Relaxed structures from a DFT study of interstitial K in HfO2 (Pca21)

They can include metastable forms and reference structures, such as a clean host or a free molecule. Learned potentials proposed many of the starting structures, and made any amorphous part.

A periodic cell (Hf32KO64, charge -1, net moment 2 μB), relaxed in DD-RSH-CAM:
97
Lattice="10.4923 0 0 5.2462 -10.0601 0 5.2462 0 -10.1175" pbc="T T T"
Hf 13.277 -6.215 -10.082
Hf 8.049 -1.164 -10.109
O 19.816 -9.877 -8.854
O 14.329 -9.601 -8.899
O 17.101 -5.3 -8.852
O 14.519 -4.818 -8.863
O 6.627 -0.218 -8.857
O 12.075 -0.027 -8.924
O 11.875 -5.168 -8.809
O 9.284 -4.783 -8.838
O 11.282 -2.663 -8.496
O 8.614 -7.218 -8.387
O 11.195 -7.895 -8.31
O 16.4 -7.927 -8.269
O 5.908 -2.883 -8.292
O 13.835 -2.153 -8.286
O 8.635 -2.089 -8.328
O 13.74 -7.119 -8.235
Hf 10.4 -0.848 -7.957
Hf 7.54 -3.923 -7.679
Hf 12.898 -8.89 -7.558
Hf 18.256 -8.837 -7.578
Hf 15.515 -6.228 -7.581
Hf 12.969 -3.836 -7.594
Hf 5.088 -1.158 -7.603
Hf 10.303 -6.226 -7.522
K 9.923 -3.175 -6.677
O 8.771 -5.17 -6.498
O 14.365 -10.008 -6.353
O 6.297 -5.12 -6.351
O 11.724 -0.155 -6.42
O 9.101 -9.876 -6.335
O 14.242 -4.854 -6.31
O 6.457 -0.171 -6.323
O 11.616 -5.148 -6.22
O 12.388 -2.768 -5.861
O 7.144 -7.873 -5.798
O 9.787 -7.271 -5.778
O 15.012 -7.242 -5.775
O 7.351 -2.853 -5.788
O 4.571 -2.168 -5.774
O 12.409 -7.889 -5.738
Hf 15.91 -8.944 -5.092
Hf 13.304 -1.14 -5.088
Hf 10.676 -8.908 -5.036
Hf 8.031 -6.253 -5
Hf 13.3 -6.228 -5.021
Hf 5.399 -3.844 -5.026
Hf 8.081 -1.165 -4.921
O 10.03 -1.959 -4.667
Hf 11.081 -3.768 -4.528
O 9.281 -9.879 -3.812
O 14.469 -9.745 -3.782
O 6.683 -5.218 -3.803
O 9.348 -4.853 -3.803
O 14.581 -4.87 -3.795
O 6.652 -0.193 -3.801
O 11.914 -0.186 -3.83
O 11.979 -5.374 -3.609
O 6.001 -7.897 -3.293
O 5.954 -2.879 -3.263
O 3.311 -2.144 -3.27
O 11.195 -7.938 -3.214
O 8.619 -7.231 -3.22
O 13.856 -7.2 -3.225
O 8.385 -2.037 -2.925
O 11.161 -3.04 -2.622
Hf 10.263 -1.198 -2.574
Hf 7.703 -8.912 -2.523
Hf 12.959 -8.881 -2.515
Hf 5.114 -6.251 -2.531
Hf 10.344 -6.236 -2.472
Hf 7.714 -3.876 -2.503
Hf 5.083 -1.181 -2.543
Hf 13.065 -3.835 -2.384
O 9.113 -9.9 -1.296
O 14.356 -9.876 -1.269
O 6.497 -5.245 -1.261
O 9.103 -4.853 -1.261
O 1.232 -0.219 -1.299
O 6.479 -0.221 -1.286
O 11.756 -5.259 -1.194
O 3.921 -4.917 -1.247
O 4.506 -2.244 -0.839
O 7.166 -7.904 -0.727
O 12.405 -7.877 -0.742
O 4.554 -7.247 -0.747
O 9.761 -7.189 -0.678
O 7.188 -2.925 -0.703
O 9.817 -2.116 -0.612
O 2.023 -2.943 -0.484
Hf 10.664 -3.851 -0.056
Hf 5.422 -8.925 -0.011
Hf 10.687 -8.896 -0.03
Hf 13.312 -6.223 -0.01
Hf 5.437 -3.852 -0.015
Hf 8.064 -1.214 -0.028

A periodic cell (Hf32KO64, charge -2, atomic moments summing to 0.9 μB), relaxed in r2SCAN:
97
Lattice="10.4923 0 0 5.2462 -10.0601 0 5.2462 0 -10.1175" pbc="T T T"
Hf 10.655 -8.874 -10.063
Hf 13.308 -6.23 -10.077
Hf 10.614 -4.08 -10.115
Hf 15.892 -3.872 -10.097
Hf 7.844 -1.173 -10.076
Hf 13.394 -1.151 -10.073
Hf 15.934 -8.749 -9.951
Hf 18.513 -6.242 -10.035
Hf 10.562 -1.378 -9.874
O 14.444 -9.834 -8.879
O 12.032 -0.03 -8.876
O 19.837 -9.876 -8.802
O 11.904 -5.351 -8.827
O 17.153 -5.201 -8.814
O 9.291 -4.948 -8.792
O 14.513 -4.829 -8.803
O 6.64 -0.197 -8.774
O 8.665 -2.393 -8.649
O 11.332 -2.967 -8.529
O 13.885 -7.204 -8.27
O 5.98 -2.829 -8.303
O 13.862 -2.153 -8.26
O 11.227 -7.909 -8.235
O 16.492 -7.781 -8.226
O 8.624 -7.223 -8.249
Hf 7.743 -3.827 -7.61
Hf 12.897 -3.831 -7.597
Hf 13.018 -8.918 -7.542
Hf 18.206 -8.863 -7.5
Hf 10.374 -6.225 -7.515
Hf 15.566 -6.133 -7.502
Hf 5.112 -1.154 -7.535
K 10.337 -1.39 -7.12
O 9.165 -9.789 -6.305
O 11.744 -5.17 -6.29
O 6.486 -5.132 -6.303
O 14.337 -4.775 -6.276
O 9.139 -4.711 -6.269
O 6.471 -0.131 -6.276
O 17.11 -10.025 -6.162
O 14.242 -9.726 -6.101
O 7.245 -2.737 -5.872
O 12.394 -7.784 -5.76
O 12.324 -2.751 -5.844
O 4.551 -2.124 -5.767
O 7.159 -7.722 -5.732
O 9.802 -7.111 -5.699
O 15.059 -7.123 -5.709
Hf 5.438 -3.813 -5.064
Hf 13.269 -1.083 -5.101
Hf 10.698 -8.81 -5.043
Hf 15.908 -8.848 -4.992
Hf 8.059 -6.114 -5.006
Hf 13.298 -6.147 -5.014
Hf 10.73 -3.821 -4.893
O 9.802 -2.07 -4.935
Hf 8.02 -1.106 -4.913
O 9.242 -9.778 -3.796
O 6.665 -5.171 -3.777
O 14.594 -4.801 -3.75
O 6.624 -0.096 -3.757
O 14.506 -9.77 -3.664
O 11.969 -5.16 -3.738
O 9.287 -4.776 -3.705
O 11.898 -0.194 -3.721
O 6.02 -2.783 -3.39
O 3.292 -2.155 -3.417
O 5.985 -7.885 -3.182
O 11.209 -7.817 -3.225
O 8.557 -7.164 -3.192
O 13.826 -7.192 -3.223
O 11.255 -2.918 -3.046
O 8.412 -2.02 -2.925
Hf 5.014 -1.183 -2.655
Hf 10.285 -1.2 -2.566
Hf 7.712 -8.894 -2.475
Hf 12.941 -8.867 -2.459
Hf 5.06 -6.228 -2.521
Hf 10.321 -6.167 -2.488
Hf 7.65 -3.808 -2.453
Hf 13.059 -3.758 -2.403
O 6.49 -5.28 -1.278
O 14.328 -9.821 -1.191
O 11.67 -5.243 -1.205
O 3.762 -5.031 -1.238
O 9.045 -4.799 -1.194
O 4.351 -2.599 -1.202
O 1.141 -0.17 -1.245
O 6.415 -0.194 -1.226
O 3.845 -0.018 -1.246
O 12.417 -7.863 -0.697
O 4.575 -7.224 -0.677
O 9.76 -7.189 -0.742
O 12.34 -2.894 -0.682
O 6.985 -2.785 -0.728
O 9.805 -2.177 -0.677
O 7.214 -7.942 -0.643
